Relaxed structures: Cs5AuO2Te

A uniaxial stress strained Cs5AuO2Te along [001]. Positive strain is tensile. Indices refer to the conventional cell of the ordered crystal (P4/mmm). The atoms and the rest of the lattice relaxed, so that the only stress is the imposed one.

Cs5AuO2Te (P4/mmm), relaxed in HSE06 (VASP):
{"group": "P4/mmm", "cell": {"a": 6.001, "c": 9.85}, "sites": [["Au", "1b", 0, 0, 0.5], ["Cs", "1a", 0, 0, 0], ["Cs", "4i", 0, 0.5, 0.2669], ["O", "2g", 0, 0, 0.2965], ["Te", "1c", 0.5, 0.5, 0]]}

Cs5AuO2Te (P4/mmm), -1.5% uniaxial strain along [001], relaxed in HSE06 (VASP):
{"group": "P4/mmm", "cell": {"a": 6.031, "c": 9.702}, "sites": [["Au", "1b", 0, 0, 0.5], ["Cs", "1a", 0, 0, 0], ["Cs", "4i", 0, 0.5, 0.2667], ["O", "2g", 0, 0, 0.2939], ["Te", "1c", 0.5, 0.5, 0]]}

Cs5AuO2Te (P4/mmm), -1.5% uniaxial strain along [001], relaxed in PBEsol (VASP):
{"group": "P4/mmm", "cell": {"a": 5.946, "c": 9.526}, "sites": [["Au", "1b", 0, 0, 0.5], ["Cs", "1a", 0, 0, 0], ["Cs", "4i", 0, 0.5, 0.267], ["O", "2g", 0, 0, 0.291], ["Te", "1c", 0.5, 0.5, 0]]}

Cs5AuO2Te (P4/mmm), -1.5% uniaxial strain along [001], relaxed in r2SCAN (VASP):
{"group": "P4/mmm", "cell": {"a": 6.027, "c": 9.675}, "sites": [["Au", "1b", 0, 0, 0.5], ["Cs", "1a", 0, 0, 0], ["Cs", "4i", 0, 0.5, 0.2687], ["O", "2g", 0, 0, 0.2928], ["Te", "1c", 0.5, 0.5, 0]]}

Cs5AuO2Te (P4/mmm), -0.75% uniaxial strain along [001], relaxed in HSE06 (VASP):
{"group": "P4/mmm", "cell": {"a": 6.015, "c": 9.776}, "sites": [["Au", "1b", 0, 0, 0.5], ["Cs", "1a", 0, 0, 0], ["Cs", "4i", 0, 0.5, 0.2668], ["O", "2g", 0, 0, 0.2952], ["Te", "1c", 0.5, 0.5, 0]]}

Cs5AuO2Te (P4/mmm), -0.75% uniaxial strain along [001], relaxed in PBEsol (VASP):
{"group": "P4/mmm", "cell": {"a": 5.933, "c": 9.598}, "sites": [["Au", "1b", 0, 0, 0.5], ["Cs", "1a", 0, 0, 0], ["Cs", "4i", 0, 0.5, 0.267], ["O", "2g", 0, 0, 0.2922], ["Te", "1c", 0.5, 0.5, 0]]}

Cs5AuO2Te (P4/mmm), -0.75% uniaxial strain along [001], relaxed in r2SCAN (VASP):
{"group": "P4/mmm", "cell": {"a": 6.013, "c": 9.748}, "sites": [["Au", "1b", 0, 0, 0.5], ["Cs", "1a", 0, 0, 0], ["Cs", "4i", 0, 0.5, 0.2687], ["O", "2g", 0, 0, 0.294], ["Te", "1c", 0.5, 0.5, 0]]}

Cs5AuO2Te (P4/mmm), +0.75% uniaxial strain along [001], relaxed in HSE06 (VASP):
{"group": "P4/mmm", "cell": {"a": 5.988, "c": 9.924}, "sites": [["Au", "1b", 0, 0, 0.5], ["Cs", "1a", 0, 0, 0], ["Cs", "4i", 0, 0.5, 0.267], ["O", "2g", 0, 0, 0.2978], ["Te", "1c", 0.5, 0.5, 0]]}

Cs5AuO2Te (P4/mmm), +0.75% uniaxial strain along [001], relaxed in PBEsol (VASP):
{"group": "P4/mmm", "cell": {"a": 5.907, "c": 9.743}, "sites": [["Au", "1b", 0, 0, 0.5], ["Cs", "1a", 0, 0, 0], ["Cs", "4i", 0, 0.5, 0.267], ["O", "2g", 0, 0, 0.2948], ["Te", "1c", 0.5, 0.5, 0]]}

Cs5AuO2Te (P4/mmm), +0.75% uniaxial strain along [001], relaxed in r2SCAN (VASP):
{"group": "P4/mmm", "cell": {"a": 5.986, "c": 9.896}, "sites": [["Au", "1b", 0, 0, 0.5], ["Cs", "1a", 0, 0, 0], ["Cs", "4i", 0, 0.5, 0.2688], ["O", "2g", 0, 0, 0.2966], ["Te", "1c", 0.5, 0.5, 0]]}

Cs5AuO2Te (P4/mmm), +1.5% uniaxial strain along [001], relaxed in HSE06 (VASP):
{"group": "P4/mmm", "cell": {"a": 5.974, "c": 9.998}, "sites": [["Au", "1b", 0, 0, 0.5], ["Cs", "1a", 0, 0, 0], ["Cs", "4i", 0, 0.5, 0.2671], ["O", "2g", 0, 0, 0.2991], ["Te", "1c", 0.5, 0.5, 0]]}

Cs5AuO2Te (P4/mmm), +1.5% uniaxial strain along [001], relaxed in PBEsol (VASP):
{"group": "P4/mmm", "cell": {"a": 5.895, "c": 9.816}, "sites": [["Au", "1b", 0, 0, 0.5], ["Cs", "1a", 0, 0, 0], ["Cs", "4i", 0, 0.5, 0.267], ["O", "2g", 0, 0, 0.296], ["Te", "1c", 0.5, 0.5, 0]]}

Cs5AuO2Te (P4/mmm), +1.5% uniaxial strain along [001], relaxed in r2SCAN (VASP):
{"group": "P4/mmm", "cell": {"a": 5.973, "c": 9.969}, "sites": [["Au", "1b", 0, 0, 0.5], ["Cs", "1a", 0, 0, 0], ["Cs", "4i", 0, 0.5, 0.2688], ["O", "2g", 0, 0, 0.2979], ["Te", "1c", 0.5, 0.5, 0]]}

Cs5AuO2Te (P4/mmm), +1.5% uniaxial strain along [001], other dimensions held, relaxed in HSE06 (VASP):
{"group": "P4/mmm", "cell": {"a": 6.002, "c": 9.998}, "sites": [["Au", "1b", 0, 0, 0.5], ["Cs", "1a", 0, 0, 0], ["Cs", "4i", 0, 0.5, 0.267], ["O", "2g", 0, 0, 0.299], ["Te", "1c", 0.5, 0.5, 0]]}

Cs5AuO2Te (P4/mmm), +1.5% uniaxial strain along [001], other dimensions held, relaxed in PBEsol (VASP):
{"group": "P4/mmm", "cell": {"a": 5.92, "c": 9.816}, "sites": [["Au", "1b", 0, 0, 0.5], ["Cs", "1a", 0, 0, 0], ["Cs", "4i", 0, 0.5, 0.267], ["O", "2g", 0, 0, 0.296], ["Te", "1c", 0.5, 0.5, 0]]}

Cs5AuO2Te (P4/mmm), +1.5% uniaxial strain along [001], other dimensions held, relaxed in r2SCAN (VASP):
{"group": "P4/mmm", "cell": {"a": 6.0, "c": 9.969}, "sites": [["Au", "1b", 0, 0, 0.5], ["Cs", "1a", 0, 0, 0], ["Cs", "4i", 0, 0.5, 0.2688], ["O", "2g", 0, 0, 0.2978], ["Te", "1c", 0.5, 0.5, 0]]}
